Relaxed structures: PtS2

In a sheet of PtS2, every S atom was replaced by Se or Te. Each began in the structure of PtS2, and the atoms and the in-plane lattice relaxed within its symmetry.

A sheet of PtTe2, relaxed in PBEsol (Quantum ESPRESSO):
3
Lattice="3.9799 0 0 -1.99 3.4467 0 0 0 15.8775" pbc="T T F"
Te 1.99 1.149 6.553
Pt 0 0 7.939
Te 0 2.298 9.325
